Relaxed structures: Ga4N3As

In Ga4N3As, one As atom in 4 was replaced by Si or Ge. All runs used one cell of 32 atoms, in which the atoms and the lattice relaxed.

Ga4N3As (P3m1), relaxed in LDA (VASP):
{"group": "P3m1", "cell": {"a": 3.31, "c": 11.287}, "sites": [["As", "1a", 0, 0, 0.071], ["Ga", "1a", 0, 0, 0.2894], ["Ga", "1a", 0, 0, 0.7348], ["Ga", "1c", "2/3", "1/3", 0.5117], ["Ga", "1c", "2/3", "1/3", 0.9566], ["N", "1a", 0, 0, 0.5623], ["N", "1c", "2/3", "1/3", 0.3382], ["N", "1c", "2/3", "1/3", 0.7861]]}

Ga4N3As (P3m1), relaxed in LAK (VASP):
{"group": "P3m1", "cell": {"a": 3.408, "c": 11.385}, "sites": [["As", "1a", 0, 0, 0.9321], ["Ga", "1a", 0, 0, 0.2631], ["Ga", "1a", 0, 0, 0.7147], ["Ga", "1c", "2/3", "1/3", 0.039], ["Ga", "1c", "2/3", "1/3", 0.489], ["N", "1a", 0, 0, 0.437], ["N", "1c", "2/3", "1/3", 0.2116], ["N", "1c", "2/3", "1/3", 0.6634]]}

Si substituting for As in Ga4N3As (P3m1), 1 in 4, relaxed in LDA (VASP):
{"group": "P3m1", "cell": {"a": 6.581, "c": 11.298}, "sites": [["As", "3d", 0.5029, 0.0058, 0.9293], ["Ga", "1a", 0, 0, 0.2663], ["Ga", "1a", 0, 0, 0.715], ["Ga", "1b", "1/3", "2/3", 0.0394], ["Ga", "1b", "1/3", "2/3", 0.4889], ["Ga", "3d", 0.0006, 0.5003, 0.2649], ["Ga", "3d", 0.3192, 0.1596, 0.0444], ["Ga", "3d", 0.3334, 0.1667, 0.4887], ["Ga", "3d", 0.5003, 0.0007, 0.7115], ["N", "1a", 0, 0, 0.4378], ["N", "1b", "1/3", "2/3", 0.2109], ["N", "1b", "1/3", "2/3", 0.6622], ["N", "3d", 0.0006, 0.5003, 0.437], ["N", "3d", 0.3339, 0.1669, 0.2144], ["N", "3d", 0.334, 0.167, 0.6611], ["Si", "1a", 0, 0, 0.9253]]}

Si substituting for As in Ga4N3As (P3m1), 1 in 4, relaxed in LAK (VASP):
{"group": "P3m1", "cell": {"a": 6.745, "c": 11.492}, "sites": [["As", "3d", 0.5021, 0.0042, 0.9312], ["Ga", "1a", 0, 0, 0.2662], ["Ga", "1a", 0, 0, 0.7163], ["Ga", "1b", "1/3", "2/3", 0.0396], ["Ga", "1b", "1/3", "2/3", 0.4886], ["Ga", "3d", 0.3198, 0.1599, 0.0424], ["Ga", "3d", 0.3331, 0.1666, 0.4891], ["Ga", "3d", 0.5001, 0.0002, 0.2647], ["Ga", "3d", 0.5004, 0.0008, 0.7114], ["N", "1a", 0, 0, 0.4377], ["N", "1b", "1/3", "2/3", 0.2113], ["N", "1b", "1/3", "2/3", 0.662], ["N", "3d", 0.0003, 0.5002, 0.4369], ["N", "3d", 0.3335, 0.1668, 0.2132], ["N", "3d", 0.3341, 0.167, 0.6614], ["Si", "1a", 0, 0, 0.9273]]}

Ge substituting for As in Ga4N3As (P3m1), 1 in 4, relaxed in LDA (VASP):
{"group": "P3m1", "cell": {"a": 6.592, "c": 11.315}, "sites": [["As", "3d", 0.5023, 0.0045, 0.9299], ["Ga", "1a", 0, 0, 0.2665], ["Ga", "1a", 0, 0, 0.7114], ["Ga", "1b", "1/3", "2/3", 0.04], ["Ga", "1b", "1/3", "2/3", 0.4891], ["Ga", "3d", 0.0008, 0.5004, 0.2652], ["Ga", "3d", 0.3235, 0.1618, 0.0451], ["Ga", "3d", 0.3339, 0.1669, 0.4884], ["Ga", "3d", 0.5003, 0.0007, 0.7116], ["Ge", "1a", 0, 0, 0.9227], ["N", "1a", 0, 0, 0.438], ["N", "1b", "1/3", "2/3", 0.2113], ["N", "1b", "1/3", "2/3", 0.6624], ["N", "3d", 0.0008, 0.5004, 0.4371], ["N", "3d", 0.3339, 0.1669, 0.2149], ["N", "3d", 0.3345, 0.1673, 0.6607]]}

Ge substituting for As in Ga4N3As (P3m1), 1 in 4, relaxed in LAK (VASP):
{"group": "P3m1", "cell": {"a": 6.755, "c": 11.532}, "sites": [["As", "3d", 0.5012, 0.0025, 0.9314], ["Ga", "1a", 0, 0, 0.2659], ["Ga", "1a", 0, 0, 0.7134], ["Ga", "1b", "1/3", "2/3", 0.0404], ["Ga", "1b", "1/3", "2/3", 0.4895], ["Ga", "3d", 0.0003, 0.5001, 0.2657], ["Ga", "3d", 0.3268, 0.1634, 0.0438], ["Ga", "3d", 0.3334, 0.1667, 0.4881], ["Ga", "3d", 0.5006, 0.0013, 0.7108], ["Ge", "1a", 0, 0, 0.9254], ["N", "1a", 0, 0, 0.4371], ["N", "1b", "1/3", "2/3", 0.2119], ["N", "1b", "1/3", "2/3", 0.6622], ["N", "3d", 0.0007, 0.5004, 0.4372], ["N", "3d", 0.3341, 0.1671, 0.2141], ["N", "3d", 0.3343, 0.1671, 0.6603]]}
